Relaxed structures: CsTcF6

In CsTcF6, a fraction x of the Cs atoms was replaced by Rb. Every composition used one cell of 16 atoms with 2 of these sites, and the atoms and the lattice relaxed.

CsTcF6 (R-3m), relaxed in PBEsol (VASP):
{"group": "R-3m", "cell": {"a": 7.96, "c": 7.94}, "sites": [["Cs", "3a", 0, 0, 0], ["F", "18h", 0.1103, 0.2205, 0.6382], ["Tc", "3b", 0, 0, 0.5]]}

CsTcF6 (R-3m), relaxed in vdW-DF-C09 (SIESTA):
{"group": "R-3m", "cell": {"a": 7.837, "c": 7.711}, "sites": [["Cs", "3a", 0, 0, 0], ["F", "18h", 0.1083, 0.5541, 0.3106], ["Tc", "3b", 0, 0, 0.5]]}

CsRbTc2F12 (R-3m), relaxed in PBEsol (VASP) (doubtful: two programs disagree under PBEsol):
{"group": "R-3m", "cell": {"a": 7.843, "c": 15.519}, "sites": [["Cs", "3b", 0, 0, 0.5], ["F", "18h", 0.1085, 0.5542, 0.3535], ["F", "18h", 0.111, 0.5555, 0.8382], ["Rb", "3a", 0, 0, 0], ["Tc", "6c", 0, 0, 0.2432]]}

CsRbTc2F12 (R-3m), relaxed in vdW-DF-C09 (SIESTA):
{"group": "R-3m", "cell": {"a": 7.731, "c": 15.119}, "sites": [["Cs", "3b", 0, 0, 0.5], ["F", "18h", 0.1036, 0.5518, 0.3518], ["F", "18h", 0.1071, 0.5536, 0.8346], ["Rb", "3a", 0, 0, 0], ["Tc", "6c", 0, 0, 0.2426]]}

RbTcF6 (R-3m), relaxed in r2SCAN (VASP) (doubtful: two programs disagree under PBEsol):
{"group": "R-3m", "cell": {"a": 7.662, "c": 7.544}, "sites": [["F", "18h", 0.1043, 0.5521, 0.3126], ["Rb", "3a", 0, 0, 0], ["Tc", "3b", 0, 0, 0.5]]}

RbTcF6 (R-3m), relaxed in PBEsol (VASP) (doubtful: two programs disagree under PBEsol):
{"group": "R-3m", "cell": {"a": 7.699, "c": 7.614}, "sites": [["F", "18h", 0.1056, 0.5528, 0.3109], ["Rb", "3a", 0, 0, 0], ["Tc", "3b", 0, 0, 0.5]]}

RbTcF6 (R-3m), relaxed in vdW-DF-C09 (SIESTA):
{"group": "R-3m", "cell": {"a": 7.609, "c": 7.405}, "sites": [["F", "18h", 0.1018, 0.5509, 0.3167], ["Rb", "3a", 0, 0, 0], ["Tc", "3b", 0, 0, 0.5]]}
